Relaxed structures: LiInSe2

Biaxial strain was applied to LiInSe2 in the (010) plane. Positive strain is tensile. Indices refer to the conventional cell of the ordered crystal (Pna21). On the hexagonal axes of the simpler crystal in which Li and In aren't told apart, (010) is of the type {11-20}. The atoms and the rest of the lattice relaxed, so that the only stress is the imposed one.

LiInSe2 (Pna21), relaxed in PBEsol (VASP):
{"group": "Pna2_1", "cell": {"a": 7.223, "b": 8.424, "c": 6.817}, "sites": [["In", "4a", 0.0795, 0.1257, 0.998], ["Li", "4a", 0.0882, 0.6229, 0.0002], ["Se", "4a", 0.0805, 0.1314, 0.617], ["Se", "4a", 0.0829, 0.6208, 0.6276]]}

LiInSe2 (Pna21), relaxed in r2SCAN+rVV10 (VASP):
{"group": "Pna2_1", "cell": {"a": 7.225, "b": 8.43, "c": 6.831}, "sites": [["In", "4a", 0.0795, 0.1257, 0.998], ["Li", "4a", 0.0869, 0.6233, 0.9998], ["Se", "4a", 0.0813, 0.1307, 0.6176], ["Se", "4a", 0.083, 0.6209, 0.6275]]}

LiInSe2 (Pna21), relaxed in WC (SIESTA):
{"group": "Pna2_1", "cell": {"a": 7.264, "b": 8.463, "c": 6.853}, "sites": [["In", "4a", 0.0804, 0.1256, 0.9979], ["Li", "4a", 0.0891, 0.6227, 0.0003], ["Se", "4a", 0.0803, 0.1322, 0.6162], ["Se", "4a", 0.0819, 0.6201, 0.6283]]}

LiInSe2 (Pna21), -1% biaxial strain in the (010) plane, relaxed in PBEsol (VASP):
{"group": "Pna2_1", "cell": {"a": 7.151, "b": 8.516, "c": 6.749}, "sites": [["In", "4a", 0.0809, 0.1256, 0.9986], ["Li", "4a", 0.0877, 0.623, 0.0017], ["Se", "4a", 0.0781, 0.1306, 0.6146], ["Se", "4a", 0.0784, 0.6214, 0.6278]]}

LiInSe2 (Pna21), -1% biaxial strain in the (010) plane, relaxed in r2SCAN+rVV10 (VASP):
{"group": "Pna2_1", "cell": {"a": 7.153, "b": 8.518, "c": 6.762}, "sites": [["In", "4a", 0.0808, 0.1256, 0.9989], ["Li", "4a", 0.0868, 0.6234, 0.001], ["Se", "4a", 0.0784, 0.6213, 0.6275], ["Se", "4a", 0.0786, 0.1302, 0.6155]]}

LiInSe2 (Pna21), -1% biaxial strain in the (010) plane, relaxed in WC (SIESTA):
{"group": "Pna2_1", "cell": {"a": 7.192, "b": 8.556, "c": 6.785}, "sites": [["In", "4a", 0.082, 0.1255, 0.9986], ["Li", "4a", 0.0891, 0.6227, 0.0018], ["Se", "4a", 0.0771, 0.6207, 0.6284], ["Se", "4a", 0.0774, 0.1316, 0.614]]}

LiInSe2 (Pna21), -2% biaxial strain in the (010) plane, relaxed in PBEsol (VASP):
{"group": "Pna2_1", "cell": {"a": 7.079, "b": 8.616, "c": 6.681}, "sites": [["In", "4a", 0.0829, 0.1254, 0.9994], ["Li", "4a", 0.0878, 0.623, 0.0034], ["Se", "4a", 0.073, 0.622, 0.6277], ["Se", "4a", 0.0746, 0.13, 0.6123]]}

LiInSe2 (Pna21), -2% biaxial strain in the (010) plane, relaxed in r2SCAN+rVV10 (VASP):
{"group": "Pna2_1", "cell": {"a": 7.08, "b": 8.617, "c": 6.694}, "sites": [["In", "4a", 0.0829, 0.1254, 0.9997], ["Li", "4a", 0.0872, 0.6235, 0.0025], ["Se", "4a", 0.0728, 0.6218, 0.6272], ["Se", "4a", 0.075, 0.1296, 0.6134]]}

LiInSe2 (Pna21), -2% biaxial strain in the (010) plane, relaxed in WC (SIESTA):
{"group": "Pna2_1", "cell": {"a": 7.119, "b": 8.663, "c": 6.717}, "sites": [["In", "4a", 0.084, 0.1253, 0.9994], ["Li", "4a", 0.0892, 0.6227, 0.0034], ["Se", "4a", 0.0715, 0.6215, 0.6282], ["Se", "4a", 0.0737, 0.1309, 0.6118]]}

LiInSe2 (Pna21), -3% biaxial strain in the (010) plane, relaxed in PBEsol (VASP):
{"group": "Pna2_1", "cell": {"a": 7.007, "b": 8.727, "c": 6.612}, "sites": [["In", "4a", 0.085, 0.1253, 0.0002], ["Li", "4a", 0.088, 0.6231, 0.0052], ["Se", "4a", 0.0671, 0.6228, 0.6273], ["Se", "4a", 0.0706, 0.1291, 0.61]]}

LiInSe2 (Pna21), -3% biaxial strain in the (010) plane, relaxed in r2SCAN+rVV10 (VASP):
{"group": "Pna2_1", "cell": {"a": 7.008, "b": 8.725, "c": 6.626}, "sites": [["In", "4a", 0.085, 0.1254, 0.0007], ["Li", "4a", 0.0876, 0.6237, 0.0041], ["Se", "4a", 0.0669, 0.6224, 0.6268], ["Se", "4a", 0.0709, 0.1288, 0.6112]]}

LiInSe2 (Pna21), -3% biaxial strain in the (010) plane, relaxed in WC (SIESTA):
{"group": "Pna2_1", "cell": {"a": 7.047, "b": 8.783, "c": 6.648}, "sites": [["In", "4a", 0.0861, 0.1252, 0.0003], ["Li", "4a", 0.0896, 0.6228, 0.0053], ["Se", "4a", 0.0654, 0.6223, 0.6277], ["Se", "4a", 0.0692, 0.13, 0.6096]]}

LiInSe2 (Pna21), -3% biaxial strain in the (010) plane, other dimensions held, relaxed in PBEsol (VASP):
{"group": "Pna2_1", "cell": {"a": 7.007, "b": 8.424, "c": 6.612}, "sites": [["In", "4a", 0.0847, 0.1251, 0.9989], ["Li", "4a", 0.0889, 0.6228, 0.0026], ["Se", "4a", 0.071, 0.6191, 0.6309], ["Se", "4a", 0.0771, 0.1333, 0.6104]]}

LiInSe2 (Pna21), -3% biaxial strain in the (010) plane, other dimensions held, relaxed in r2SCAN+rVV10 (VASP):
{"group": "Pna2_1", "cell": {"a": 7.008, "b": 8.43, "c": 6.626}, "sites": [["In", "4a", 0.0847, 0.1252, 0.9992], ["Li", "4a", 0.0881, 0.6233, 0.0019], ["Se", "4a", 0.0709, 0.6191, 0.6304], ["Se", "4a", 0.0775, 0.1327, 0.6114]]}

LiInSe2 (Pna21), -3% biaxial strain in the (010) plane, other dimensions held, relaxed in WC (SIESTA):
{"group": "Pna2_1", "cell": {"a": 7.047, "b": 8.462, "c": 6.648}, "sites": [["In", "4a", 0.0859, 0.1248, 0.9989], ["Li", "4a", 0.0908, 0.6222, 0.0025], ["Se", "4a", 0.0695, 0.6186, 0.6316], ["Se", "4a", 0.076, 0.1345, 0.6099]]}
